Relaxed structures: SiS2

The amount of Fe in SiS2 was varied, by putting it in place of one Si atom in cells of 48, 24 and 12 atoms. In each cell the atoms and the lattice relaxed.

SiS2 (I-42d), relaxed in LAK (VASP):
{"group": "I-42d", "cell": {"a": 5.542, "c": 8.811}, "sites": [["S", "8d", 0.2159, 0.75, 0.125], ["Si", "4a", 0, 0, 0]]}

SiS2 (I-42d), relaxed in CAM-B3LYP (VASP):
{"group": "I-42d", "cell": {"a": 5.581, "c": 8.74}, "sites": [["S", "8d", 0.2115, 0.75, 0.125], ["Si", "4a", 0, 0, 0]]}

Fe substituting for Si in SiS2 (I-42d), 6.25% Fe, spin-polarized, relaxed in HSE06 (our DFT code):
{"group": "I-4", "cell": {"a": 11.239, "c": 17.256}, "sites": [["Fe", "2c", 0, 0.5, 0.25], ["S", "8g", 0.1059, 0.3748, 0.6874], ["S", "8g", 0.1066, 0.8757, 0.685], ["S", "8g", 0.1067, 0.8774, 0.1885], ["S", "8g", 0.1107, 0.363, 0.1918], ["S", "8g", 0.1223, 0.6455, 0.0648], ["S", "8g", 0.1248, 0.14, 0.0611], ["S", "8g", 0.1256, 0.1463, 0.5611], ["S", "8g", 0.1262, 0.6426, 0.5622], ["Si", "2d", 0, 0.5, 0.75], ["Si", "4e", 0, 0, 0.2522], ["Si", "8g", 0.0005, 0.749, 0.6239], ["Si", "8g", 0.0021, 0.2457, 0.1265], ["Si", "8g", 0.2471, 0.7506, 0.0011]]}

Fe substituting for Si in SiS2 (I-42d), 6.25% Fe, spin-polarized, relaxed in PBEsol (our DFT code):
{"group": "I-4", "cell": {"a": 11.015, "c": 17.124}, "sites": [["Fe", "2c", 0, 0.5, 0.25], ["S", "8g", 0.1123, 0.3747, 0.6875], ["S", "8g", 0.1129, 0.8765, 0.1888], ["S", "8g", 0.1131, 0.8757, 0.6851], ["S", "8g", 0.1148, 0.3644, 0.195], ["S", "8g", 0.1224, 0.6387, 0.0647], ["S", "8g", 0.1244, 0.1346, 0.0618], ["S", "8g", 0.1259, 0.1398, 0.5613], ["S", "8g", 0.1263, 0.6365, 0.5623], ["Si", "2d", 0, 0.5, 0.75], ["Si", "4e", 0, 0, 0.2521], ["Si", "8g", 0.0004, 0.7491, 0.624], ["Si", "8g", 0.0024, 0.2473, 0.1272], ["Si", "8g", 0.2469, 0.7506, 0.001]]}

Fe substituting for Si in SiS2 (I-42d), 6.25% Fe, spin-polarized, relaxed in r2SCAN (our DFT code):
{"group": "I-4", "cell": {"a": 11.145, "c": 17.314}, "sites": [["Fe", "2c", 0, 0.5, 0.25], ["S", "8g", 0.1081, 0.3748, 0.6875], ["S", "8g", 0.1086, 0.8757, 0.6852], ["S", "8g", 0.1087, 0.877, 0.1884], ["S", "8g", 0.112, 0.3639, 0.1923], ["S", "8g", 0.1225, 0.643, 0.0647], ["S", "8g", 0.1246, 0.1383, 0.0612], ["S", "8g", 0.1258, 0.144, 0.5613], ["S", "8g", 0.1261, 0.6406, 0.5622], ["Si", "2d", 0, 0.5, 0.75], ["Si", "4e", 0, 0, 0.252], ["Si", "8g", 0.0003, 0.7491, 0.6241], ["Si", "8g", 0.0022, 0.2464, 0.1265], ["Si", "8g", 0.2472, 0.7506, 0.0011]]}

Fe substituting for Si in SiS2 (I-42d), 12.5% Fe, spin-polarized, relaxed in HSE06 (our DFT code):
{"group": "I-4", "cell": {"a": 7.992, "c": 17.153}, "sites": [["Fe", "2b", 0, 0, 0.5], ["S", "8g", 0.0144, 0.7715, 0.0639], ["S", "8g", 0.0153, 0.2679, 0.8113], ["S", "8g", 0.0243, 0.2696, 0.3127], ["S", "8g", 0.029, 0.7541, 0.5584], ["Si", "2a", 0, 0, 0], ["Si", "2c", 0, 0.5, 0.25], ["Si", "2d", 0, 0.5, 0.75], ["Si", "8g", 0.2443, 0.2468, 0.8754]]}

Fe substituting for Si in SiS2 (I-42d), 12.5% Fe, spin-polarized, relaxed in PBEsol (our DFT code):
{"group": "I-4", "cell": {"a": 7.808, "c": 17.005}, "sites": [["Fe", "2b", 0, 0, 0.5], ["S", "8g", 0.0088, 0.7636, 0.0634], ["S", "8g", 0.0094, 0.262, 0.8122], ["S", "8g", 0.0165, 0.2621, 0.3129], ["S", "8g", 0.0224, 0.7502, 0.5552], ["Si", "2a", 0, 0, 0], ["Si", "2c", 0, 0.5, 0.25], ["Si", "2d", 0, 0.5, 0.75], ["Si", "8g", 0.2458, 0.2491, 0.8763]]}

Fe substituting for Si in SiS2 (I-42d), 12.5% Fe, spin-polarized, relaxed in r2SCAN (our DFT code):
{"group": "I-4", "cell": {"a": 7.906, "c": 17.247}, "sites": [["Fe", "2b", 0, 0, 0.5], ["S", "8g", 0.0129, 0.7686, 0.0636], ["S", "8g", 0.0133, 0.2657, 0.8116], ["S", "8g", 0.0212, 0.267, 0.3128], ["S", "8g", 0.026, 0.7537, 0.5581], ["Si", "2a", 0, 0, 0], ["Si", "2c", 0, 0.5, 0.25], ["Si", "2d", 0, 0.5, 0.75], ["Si", "8g", 0.245, 0.2477, 0.8756]]}

Fe substituting for Si in SiS2 (I-42d), 25% Fe, spin-polarized, relaxed in HSE06 (our DFT code) (doubtful):
{"group": "P-4", "cell": {"a": 5.703, "c": 8.494}, "sites": [["Fe", "1c", 0.5, 0.5, 0], ["S", "4h", 0.2094, 0.2524, 0.3772], ["S", "4h", 0.2322, 0.7177, 0.1196], ["Si", "1b", 0, 0, 0.5], ["Si", "2g", 0, 0.5, 0.2485]]}

Fe substituting for Si in SiS2 (I-42d), 25% Fe, spin-polarized, relaxed in PBEsol (our DFT code):
{"group": "P-4", "cell": {"a": 5.501, "c": 8.48}, "sites": [["Fe", "1c", 0.5, 0.5, 0], ["S", "4h", 0.227, 0.2514, 0.3749], ["S", "4h", 0.2354, 0.7308, 0.1132], ["Si", "1b", 0, 0, 0.5], ["Si", "2g", 0, 0.5, 0.2455]]}

Fe substituting for Si in SiS2 (I-42d), 25% Fe, spin-polarized, relaxed in r2SCAN (our DFT code):
{"group": "P-4", "cell": {"a": 5.625, "c": 8.56}, "sites": [["Fe", "1c", 0.5, 0.5, 0], ["S", "4h", 0.2155, 0.2521, 0.3766], ["S", "4h", 0.2335, 0.7221, 0.1189], ["Si", "1b", 0, 0, 0.5], ["Si", "2g", 0, 0.5, 0.2479]]}

Fe substituting for Si in SiS2 (I-42d), 25% Fe, spin-polarized, relaxed in LAK (VASP) (doubtful: it relaxed to a cell whose proportions differ from the given one's by over 8%):
{"group": "P-4", "cell": {"a": 5.548, "c": 8.953}, "sites": [["Fe", "1c", 0.5, 0.5, 0], ["S", "4h", 0.2179, 0.2523, 0.3793], ["S", "4h", 0.2322, 0.7228, 0.1264], ["Si", "1b", 0, 0, 0.5], ["Si", "2g", 0, 0.5, 0.253]]}

Fe substituting for Si in SiS2 (I-42d), 25% Fe, spin-polarized, relaxed in CAM-B3LYP (VASP):
{"group": "P-4", "cell": {"a": 5.735, "c": 8.542}, "sites": [["Fe", "1c", 0.5, 0.5, 0], ["S", "4h", 0.2041, 0.2524, 0.377], ["S", "4h", 0.2334, 0.7118, 0.1189], ["Si", "1b", 0, 0, 0.5], ["Si", "2g", 0, 0.5, 0.2487]]}
